Hexagonal Be5Zn from first principles

This crystal was derived from Be5Sc (P6/mmm) by replacing Sc by Zn.

Method
VASP relaxed the cell in PBE, with PBE PAW potentials (Be, Zn), a 450 eV cutoff, Gaussian smearing of 0.1 eV. A copy was also relaxed with the machine-learned potential PET-OMAD-S and RPBE (Quantum ESPRESSO).

Computing times, on virtual CPUs of a shared server
Method | k-points | One run
PBE (VASP) | 9×9×10 | not given
RPBE (Quantum ESPRESSO) | 9×9×10 | 85 s on 1 CPU
r2SCAN (GPAW) | 9×9×10 | not given
PET-OMAD-S | n/a | under 1 s on 1 CPU
One run is the wall time to compute the 6-atom cell from scratch, at fixed geometry with those k-points, plus any analysis of its bands, orbitals and charges, which differs between methods.

The density of states is a broadened average over interpolated bands, and can be 20% or more from the value at the Fermi level itself.

Structure
The crystal is hexagonal (P6/mmm). Its primitive cell in extended XYZ format, in Å:
6
Lattice="4.2545 0 0 -2.1272 3.6845 0 0 0 3.5874" pbc="T T T"
Be 0 2.456 0
Be 2.127 1.228 0
Be 2.127 0 1.794
Be 1.064 1.842 1.794
Be -1.064 1.842 1.794
Zn 0 0 0

Stability
At 0 K, PBE finds it unstable, with imaginary vibration at the zone centre (down to 174i cm⁻¹). In PBE it is unstable against its elements.

Properties
Property | PBE | PET-OMAD-S | RPBE
Formation energy (eV/atom) | 0.133 | 0.102 | 0.133
Volume per atom (Å³) | 9.37 | 9.20 | 9.67
Bulk modulus (GPa) | 108 | 105 | n/a
Density of states at E_F (states/eV per atom) | 0.19 | n/a | 0.20
Shear modulus (GPa) | 96 | 88 | n/a
Debye temperature from elasticity (K) | 841 | 805 | n/a
Highest phonon at Γ (cm⁻¹) | 845 | 847 | n/a

It has no band gap in PBE.